Relaxed structures: CdGeN2

Biaxial strain was applied to CdGeN2 in the (10-10) plane. Positive strain is tensile. The atoms and the rest of the lattice relaxed, so that the only stress is the imposed one.

CdGeN2 (P3m1), +1% biaxial strain in the (10-10) plane, relaxed in PBEsol (VASP):
{"group": "Cm", "cell": {"a": 5.625, "b": 3.312, "c": 5.833, "beta": 90.05}, "sites": [["Cd", "2a", 0.4987, 0.5, 0.5085], ["Ge", "2a", 0.3325, 0, 0.0248], ["N", "2a", 0.3361, 0, 0.3264], ["N", "2a", 0.4993, 0.5, 0.9003]]}

CdGeN2 (P3m1), +2% biaxial strain in the (10-10) plane, relaxed in PBEsol (VASP):
{"group": "Cm", "cell": {"a": 5.574, "b": 3.345, "c": 5.891, "beta": 90.08}, "sites": [["Cd", "2a", 0.4976, 0.5, 0.5081], ["Ge", "2a", 0.3316, 0, 0.0258], ["N", "2a", 0.3391, 0, 0.3254], ["N", "2a", 0.4983, 0.5, 0.9006]]}

CdGeN2 (P3m1), +3% biaxial strain in the (10-10) plane, relaxed in PBEsol (VASP):
{"group": "Cm", "cell": {"a": 5.529, "b": 3.378, "c": 5.949, "beta": 90.15}, "sites": [["Cd", "2a", 0.0035, 0, 0.4927], ["Ge", "2a", 0.1691, 0.5, 0.9731], ["N", "2a", 0.0026, 0, 0.0988], ["N", "2a", 0.1581, 0.5, 0.6754]]}

CdGeN2 (P3m1), +3% biaxial strain in the (10-10) plane, other dimensions held, relaxed in PBEsol (VASP):
{"group": "Cm", "cell": {"a": 5.68, "b": 3.378, "c": 5.949, "beta": 90.0}, "sites": [["Cd", "2a", 0.0022, 0, 0.4953], ["Ge", "2a", 0.168, 0.5, 0.973], ["N", "2a", 0.0003, 0, 0.0976], ["N", "2a", 0.1628, 0.5, 0.674]]}
